Relaxed structures: TiMoN2

One point defect at a time was put into TiMoN2: N vacancy; Ti vacancy; Mo vacancy. The perfect cell has 36 atoms. Its lattice was held, and the atoms relaxed.

TiMoN2 (P-6m2), relaxed in LDA (VASP):
{"group": "P-6m2", "cell": {"a": 2.826, "c": 5.491}, "sites": [["Mo", "1d", "1/3", "2/3", 0.5], ["N", "2i", "2/3", "1/3", 0.2538], ["Ti", "1c", "1/3", "2/3", 0]]}

A neutral N vacancy in TiMoN2 (P-6m2), 36-atom cell, relaxed in LDA (VASP):
{"group": "R3m", "cell": {"a": 8.477, "c": 16.472}, "sites": [["Mo", "9b", 0.2212, 0.4424, 0.7222], ["Mo", "9b", 0.2215, 0.4429, 0.0553], ["Mo", "9b", 0.2219, 0.4438, 0.3889], ["N", "3a", 0, 0, 0.3057], ["N", "3a", 0, 0, 0.4704], ["N", "3a", 0, 0, 0.6401], ["N", "3a", 0, 0, 0.804], ["N", "3a", 0, 0, 0.9764], ["N", "18c", 0.0001, 0.3318, 0.1375], ["N", "18c", 0.0008, 0.3325, 0.3064], ["Ti", "9b", 0.2217, 0.4433, 0.8893], ["Ti", "9b", 0.2219, 0.4437, 0.2224], ["Ti", "9b", 0.2222, 0.4443, 0.556]]}

A neutral Ti vacancy in TiMoN2 (P-6m2), 36-atom cell, relaxed in LDA (VASP):
{"group": "R3m", "cell": {"a": 8.477, "c": 16.472}, "sites": [["Mo", "3a", 0, 0, 0.2773], ["Mo", "3a", 0, 0, 0.6164], ["Mo", "3a", 0, 0, 0.9401], ["Mo", "18c", 0.0011, 0.3336, 0.9444], ["N", "9b", 0.1011, 0.5505, 0.3571], ["N", "9b", 0.1015, 0.5507, 0.5318], ["N", "9b", 0.11, 0.555, 0.8611], ["N", "9b", 0.1106, 0.5553, 0.0275], ["N", "9b", 0.1109, 0.5554, 0.6932], ["N", "9b", 0.1109, 0.2218, 0.5291], ["Ti", "3a", 0, 0, 0.11], ["Ti", "3a", 0, 0, 0.4458], ["Ti", "18c", 0.0016, 0.3385, 0.4444]]}

A neutral Mo vacancy in TiMoN2 (P-6m2), 36-atom cell, relaxed in LDA (VASP):
{"group": "R3m", "cell": {"a": 8.477, "c": 16.472}, "sites": [["Mo", "3a", 0, 0, 0.2764], ["Mo", "3a", 0, 0, 0.6126], ["Mo", "18c", 0.0018, 0.3315, 0.9444], ["N", "9b", 0.0961, 0.548, 0.5255], ["N", "9b", 0.0961, 0.548, 0.6972], ["N", "9b", 0.1109, 0.5555, 0.8629], ["N", "9b", 0.111, 0.222, 0.6931], ["N", "9b", 0.111, 0.222, 0.5297], ["N", "9b", 0.1111, 0.5556, 0.0251], ["Ti", "3a", 0, 0, 0.0974], ["Ti", "3a", 0, 0, 0.4451], ["Ti", "3a", 0, 0, 0.7902], ["Ti", "18c", 0.0004, 0.3349, 0.7778]]}
